Computed properties of ZrMo3Fe3Ge6 (Cmm2)

The starting structure is that of ZrMn6Ge6 (P6/mmm), with Mn replaced by equal parts of Mo and Fe in one ordered arrangement.

We optimised the atoms and lattice with plane-wave PBE in our DFT code, keeping the symmetry. We then ran revTPSS (VASP) on the result. For comparison we relaxed it with the machine-learned potential PET-OMat-S.

Computing times, on virtual CPUs of a shared Intel Xeon (Granite Rapids) server
Method | k-points | One run
PBE (our DFT code) | 7×7×4 | 1.9 min on 8 CPUs
revTPSS (VASP) | 7×7×4 | not given
PET-OMat-S | n/a | under 1 s on 1 CPU
One run is the wall time to compute the 13-atom cell from scratch, at fixed geometry with those k-points, plus any analysis of its bands, orbitals and charges, which differs between methods.

Bulk ZrMo3Fe3Ge6 was computed with parallel spins. At its relaxed geometry under PBE, the lower of two antiparallel starts ends about 15 meV per magnetic atom lower, so the moment, gap and stability given are not the ground state's. The k-mesh alone can make changes of about 3% in the density of states, so its trend here is hardly resolved.

The crystal is orthorhombic (Cmm2). Its primitive cell in POSCAR format:
ZrMo3Fe3Ge6
1.0
-4.6047 -2.6025 0
4.6047 -2.6025 0
0 0 8.4123
Fe Ge Zr Mo
3 6 1 3
Direct
0 0.5 0.7499
0.5 0 0.7499
0.5 0.5 0.2483
0 0 0.8391
0 0 0.1549
0.3359 0.6641 0.5058
0.6641 0.3359 0.5058
0.3333 0.6667 0.9959
0.6667 0.3333 0.9959
0 0 0.4987
0.5 0.5 0.75
0 0.5 0.2529
0.5 0 0.2529

Method | Formation energy (eV/atom) | Spin moment per atom (μB) | Volume per atom (Å³) | Bulk modulus (GPa)
PBE | −0.196 | 0.54 | 15.51 | n/a
PET-OMat-S | −0.189 | n/a | 15.51 | 158
revTPSS | n/a | 0.56 | n/a | n/a

It has no band gap in PBE, and the states at the Fermi level are mainly Fe d and Mo d.

At 0 K, PET-OMat-S finds no imaginary vibration in a supercell of 52 atoms.